Crystal record: La2AgCu (Pmc21)

The starting structure is a calculated one from the Open Quantum Materials Database.

Structure relaxed by r2SCAN in the program VASP. Also run on that structure: the hybrid HSE06 (VASP). Relaxed separately: PBEsol (VASP) and the machine-learned potential MACE-MPA-0.

Computing times, on virtual CPUs of a shared Intel Xeon server
Method | k-points | One run
r2SCAN (VASP) | 8×6×5 | 5.1 min on 16 CPUs
PBEsol (VASP) | 8×6×5 | 5.8 min on 2 CPUs
HSE06 (VASP) | 8×6×6 | 2.2 h on 16 CPUs
MACE-MPA-0 | n/a | under 1 s on 1 CPU
One run is the wall time to compute the 8-atom cell from scratch, at fixed geometry with those k-points, plus any analysis of its bands, orbitals and charges, which differs between methods. HSE06 (VASP) takes its exact exchange from every second k-point along each axis.

HSE06 tends to make a metal's bands too wide and its moments too large, so a GGA is often nearer to measurement. The density of states is a broadened average over interpolated bands, and can be 20% or more from the value at the Fermi level itself.

Formation energy (eV/atom): r2SCAN gives −0.212, PBEsol gives −0.173, MACE-MPA-0 gives −0.203
Volume per atom (Å³): r2SCAN gives 26.71, PBEsol gives 25.39, MACE-MPA-0 gives 26.90
Bulk modulus (GPa): MACE-MPA-0 gives 46
Density of states at E_F (states/eV per atom): r2SCAN gives 0.68, HSE06 gives 0.52, PBEsol gives 0.79

It has no band gap in r2SCAN. It has none in HSE06 either. r2SCAN in the program GPAW has no result, as it didn't converge within the allowed steps. PBEsol in the program GPAW has no result, as it didn't converge within the allowed steps.

At 0 K, MACE-MPA-0 finds no imaginary vibration in a supercell of 64 atoms.

The crystal is orthorhombic, Pmc21 (No. 26), with a = 4.811 Å, b = 5.826 Å, c = 7.624 Å. Its sites are Cu 2a (0, 0.642, 0.137); Ag 2b (1/2, 0.119, 0.709); La 2a (0, 0.144, 0.999), 2b (1/2, 0.383, 0.358).